Relaxed structures: SbSBr

In SbSBr, one S atom in 8 was replaced by Cl, As or Se. All runs used one cell of 24 atoms, in which the atoms and the lattice relaxed.

SbSBr (Pnma), relaxed in PBE+D3(BJ) (VASP):
{"group": "Pnma", "cell": {"a": 8.181, "b": 3.93, "c": 9.724}, "sites": [["Br", "4c", 0.014, 0.75, 0.6749], ["S", "4c", 0.1648, 0.25, 0.9511], ["Sb", "4c", 0.1257, 0.75, 0.1331]]}

Cl substituting for S in SbSBr (Pnma), 1 in 8, relaxed in PBE+D3(BJ) (VASP):
24
Lattice="0 -8.0005 0 8.0551 0 -0.0157 -0.0187 4.0002 9.7617" pbc="T T T"
S 1.323 -4.964 0.447
S 1.323 -1.036 0.447
Sb 7.027 -5.062 1.306
Sb 7.027 -0.939 1.306
Br 4.14 -7 1.741
Br 4.118 -3 1.766
Br 0.07 -3 3.138
Br 0.016 1 3.11
Sb 2.979 -4.978 3.583
Sb 2.979 -1.022 3.583
S 5.352 -5.002 4.423
S 5.352 -0.999 4.423
S 2.677 -3 5.33
S 2.652 1 5.328
Sb 5.053 -3 6.147
Sb 5.034 1 6.118
Br 7.96 -5 6.637
Br 7.96 -1 6.637
Br 3.838 -0.981 8.03
Br 3.838 2.981 8.03
Sb 1.012 -3 8.441
Sb 1.328 1 8.425
Cl 6.685 1 9.248
S 6.694 -3 9.309

As substituting for S in SbSBr (Pnma), 1 in 8, spin-polarized, relaxed in PBE+D3(BJ) (VASP):
24
Lattice="0 -7.8596 0 8.2486 0 0.0391 0.0476 3.9298 9.7029" pbc="T T T"
S 1.397 -4.923 0.496
S 1.397 -0.972 0.496
Sb 7.274 -4.918 1.327
Sb 7.274 -0.976 1.327
Br 4.241 -6.877 1.687
Br 4.221 -2.947 1.701
Br 0.162 -2.947 3.191
Br 0.228 0.982 3.277
Sb 3.096 -4.921 3.56
Sb 3.096 -0.974 3.56
S 5.497 -4.927 4.36
S 5.497 -0.968 4.36
S 2.804 -2.947 5.33
S 2.779 0.982 5.34
Sb 5.185 -2.947 6.136
Sb 5.165 0.982 6.119
Br 8.15 -4.884 6.627
Br 8.15 -1.011 6.627
Br 4.045 -1.024 7.996
Br 4.045 2.988 7.996
Sb 1.089 -2.947 8.392
Sb 1.072 0.982 8.482
As 6.728 0.982 9.202
S 6.96 -2.947 9.315

Se substituting for S in SbSBr (Pnma), 1 in 8, relaxed in PBE+D3(BJ) (VASP):
24
Lattice="0 -7.8744 0 8.2019 0 0.0225 0.0268 3.9372 9.7874" pbc="T T T"
S 1.357 -4.913 0.471
S 1.357 -0.993 0.471
Sb 7.199 -4.948 1.365
Sb 7.199 -0.958 1.365
Br 4.219 -6.89 1.733
Br 4.204 -2.953 1.746
Br 0.141 -2.953 3.184
Br 0.193 0.984 3.217
Sb 3.078 -4.923 3.604
Sb 3.078 -0.983 3.604
S 5.462 -4.923 4.421
S 5.462 -0.983 4.421
S 2.769 -2.953 5.371
S 2.765 0.984 5.375
Sb 5.14 -2.953 6.198
Sb 5.142 0.984 6.17
Br 8.117 -4.905 6.635
Br 8.117 -1.001 6.635
Br 3.991 -1 8.054
Br 3.991 2.969 8.054
Sb 1.046 -2.953 8.493
Sb 1.077 0.984 8.475
Se 6.759 0.984 9.289
S 6.88 -2.953 9.367
